Computed properties of Sn7ZnSe8 (Cm)

Sn7ZnSe8 was built from Sn7GeO8 (Cm; itself made from SnO by substitution) by replacing Ge by Zn, then replacing O by Se.

Method
We optimised the atoms and lattice with plane-wave rev-vdW-DF2 in VASP, keeping the symmetry. We then ran the hybrid HSE06@PBE (GPAW) on the result.

Computing times, on virtual CPUs of a shared server
Method | k-points | One run
rev-vdW-DF2 (VASP) | 7×7×1 | not given
r2SCAN (VASP) | 7×7×1 | not given
HSE06@PBE (GPAW) | 4×4×1 | 6.3 min on 8 CPUs
One run is the wall time to compute the 16-atom cell from scratch, at fixed geometry with those k-points, plus any analysis of its bands, orbitals and charges, which differs between methods.

An atom moved by 0.9 Å as the cell relaxed, so its bonds may not be those that it was built with. The cell's proportions changed by 32% as it relaxed. A machine-learned potential finds that this structure, once disturbed, distorts and gains at least 16 meV per atom. The HSE06@PBE k-mesh misses a band edge, which was reached by a step of 0.20 eV along the rev-vdW-DF2 bands.

Properties
Method | Band gap (eV) | Formation energy (eV/atom) | Volume per atom (Å³) | Harmonic-mean electron mass (m_e)
rev-vdW-DF2 | 0.30 | −0.431 | 26.90 | 0.778
HSE06@PBE | 0.56 | n/a | n/a | n/a

In rev-vdW-DF2 the gap is indirect; the valence edge is mainly Se p and Sn s; the conduction edge is mainly Se p and Zn s.

Structure
data_Sn7ZnSe8
_symmetry_space_group_name_H-M 'Cm'
_symmetry_Int_Tables_number 8
_cell_length_a 6.04
_cell_length_b 5.965
_cell_length_c 23.898
_cell_angle_alpha 90
_cell_angle_beta 90.32
_cell_angle_gamma 90
loop_
_atom_site_label
_atom_site_fract_x
_atom_site_fract_y
_atom_site_fract_z
Se1 0.327 0 0.003
Se2 0.3169 0 0.7485
Se3 0.8223 0 0.8881
Se4 0.8123 0 0.634
Se5 0.0505 0 0.4846
Se6 0.5446 0 0.2543
Se7 0.5543 0 0.3878
Se8 0.0276 0 0.1482
Zn1 0.1406 0 0.2467
Sn1 0.8517 0 0.0068
Sn2 0.8059 0 0.7523
Sn3 0.3282 0 0.8861
Sn4 0.2879 0 0.6309
Sn5 0.5835 0 0.5028
Sn6 0.0889 0 0.3699
Sn7 0.5409 0 0.139